Relaxed structures: TiVPtSe6

In TiVPtSe6, every Se atom was replaced by S or Te. Each began in the structure of TiVPtSe6, and the atoms and the lattice relaxed within its symmetry.

TiVPtSe6 (Cm), spin-polarized, relaxed in rev-vdW-DF2 (VASP):
{"group": "Cm", "cell": {"a": 13.519, "b": 3.546, "c": 8.353, "beta": 107.44}, "sites": [["Pt", "2a", 0.1729, 0.5, 0.3524], ["Se", "2a", 0.0325, 0.5, 0.8013], ["Se", "2a", 0.1359, 0, 0.5449], ["Se", "2a", 0.1853, 0, 0.1461], ["Se", "2a", 0.3034, 0.5, 0.8705], ["Se", "2a", 0.3706, 0.5, 0.4683], ["Se", "2a", 0.4823, 0, 0.1899], ["Ti", "2a", 0.3275, 0, 0.6523], ["V", "2a", 0.4896, 0.5, 0.9743]]}

TiVPtS6 (Cm), spin-polarized, relaxed in rev-vdW-DF2 (VASP):
{"group": "Cm", "cell": {"a": 12.789, "b": 3.39, "c": 7.982, "beta": 106.77}, "sites": [["Pt", "2a", 0.1715, 0.5, 0.3492], ["S", "2a", 0.031, 0.5, 0.8058], ["S", "2a", 0.1368, 0, 0.5417], ["S", "2a", 0.1855, 0, 0.1478], ["S", "2a", 0.3057, 0.5, 0.8675], ["S", "2a", 0.369, 0.5, 0.4703], ["S", "2a", 0.4824, 0, 0.1889], ["Ti", "2a", 0.3282, 0, 0.6525], ["V", "2a", 0.49, 0.5, 0.9763]]}

TiVPtTe6 (Cm), spin-polarized, relaxed in rev-vdW-DF2 (VASP):
{"group": "Cm", "cell": {"a": 14.288, "b": 3.816, "c": 8.984, "beta": 104.36}, "sites": [["Pt", "2a", 0.166, 0.5, 0.3353], ["Te", "2a", 0.0376, 0.5, 0.7871], ["Te", "2a", 0.1457, 0, 0.536], ["Te", "2a", 0.1827, 0, 0.1333], ["Te", "2a", 0.2978, 0.5, 0.8848], ["Te", "2a", 0.3595, 0.5, 0.4725], ["Te", "2a", 0.4767, 0, 0.1863], ["Ti", "2a", 0.3425, 0, 0.6906], ["V", "2a", 0.4915, 0.5, 0.9741]]}

TiVPtS6 (Cm), held on the lattice of TiVPtSe6, spin-polarized, relaxed in r2SCAN+D3(BJ) (VASP):
{"group": "Cm", "cell": {"a": 13.507, "b": 3.55, "c": 8.405, "beta": 107.17}, "sites": [["Pt", "2a", 0.1677, 0.5, 0.3397], ["S", "2a", 0.0223, 0.5, 0.8136], ["S", "2a", 0.1478, 0, 0.5238], ["S", "2a", 0.1791, 0, 0.1554], ["S", "2a", 0.3136, 0.5, 0.8594], ["S", "2a", 0.3547, 0.5, 0.4789], ["S", "2a", 0.4891, 0, 0.1829], ["Ti", "2a", 0.3327, 0, 0.663], ["V", "2a", 0.4928, 0.5, 0.9832]]}

TiVPtS6 (Cm), held on the lattice of TiVPtSe6, spin-polarized, relaxed in rev-vdW-DF2 (VASP):
{"group": "Cm", "cell": {"a": 13.519, "b": 3.546, "c": 8.353, "beta": 107.43}, "sites": [["Pt", "2a", 0.1689, 0.5, 0.343], ["S", "2a", 0.0236, 0.5, 0.8133], ["S", "2a", 0.147, 0, 0.5302], ["S", "2a", 0.1778, 0, 0.1541], ["S", "2a", 0.3136, 0.5, 0.8619], ["S", "2a", 0.3582, 0.5, 0.4773], ["S", "2a", 0.489, 0, 0.1839], ["Ti", "2a", 0.3319, 0, 0.6573], ["V", "2a", 0.49, 0.5, 0.979]]}
